Relaxed structures: GeAs2S2Te2

In GeAs2S2Te2, every As atom was replaced by In or Bi. Each began in the structure of GeAs2S2Te2, and the atoms and the lattice relaxed within its symmetry.

GeAs2S2Te2 (Imm2), unstable to distortion according to a learned potential, relaxed in PBE:
{"group": "Imm2", "cell": {"a": 5.441, "b": 5.663, "c": 12.467}, "sites": [["As", "2a", 0, 0, 0.5319], ["As", "2b", 0, 0.5, 0.7216], ["Ge", "2a", 0, 0, 0.0352], ["S", "2a", 0, 0, 0.2179], ["S", "2b", 0, 0.5, 0.5306], ["Te", "2a", 0, 0, 0.7409], ["Te", "2b", 0, 0.5, 0.972]]}

GeIn2S2Te2 (Imm2), unstable to distortion according to a learned potential, relaxed in PBE:
{"group": "Imm2", "cell": {"a": 5.265, "b": 5.75, "c": 13.79}, "sites": [["Ge", "2a", 0, 0, 0.0239], ["In", "2a", 0, 0, 0.5594], ["In", "2b", 0, 0.5, 0.7213], ["S", "2a", 0, 0, 0.1915], ["S", "2b", 0, 0.5, 0.5284], ["Te", "2a", 0, 0, 0.7638], ["Te", "2b", 0, 0.5, 0.9616]]}

GeIn2S2Te2 (Imm2), held on the lattice of GeAs2S2Te2, relaxed in PBE:
{"group": "Imm2", "cell": {"a": 5.388, "b": 5.723, "c": 12.428}, "sites": [["Ge", "2a", 0, 0, 0.0264], ["In", "2a", 0, 0, 0.5446], ["In", "2b", 0, 0.5, 0.7225], ["S", "2a", 0, 0, 0.2111], ["S", "2b", 0, 0.5, 0.5132], ["Te", "2a", 0, 0, 0.7672], ["Te", "2b", 0, 0.5, 0.965]]}
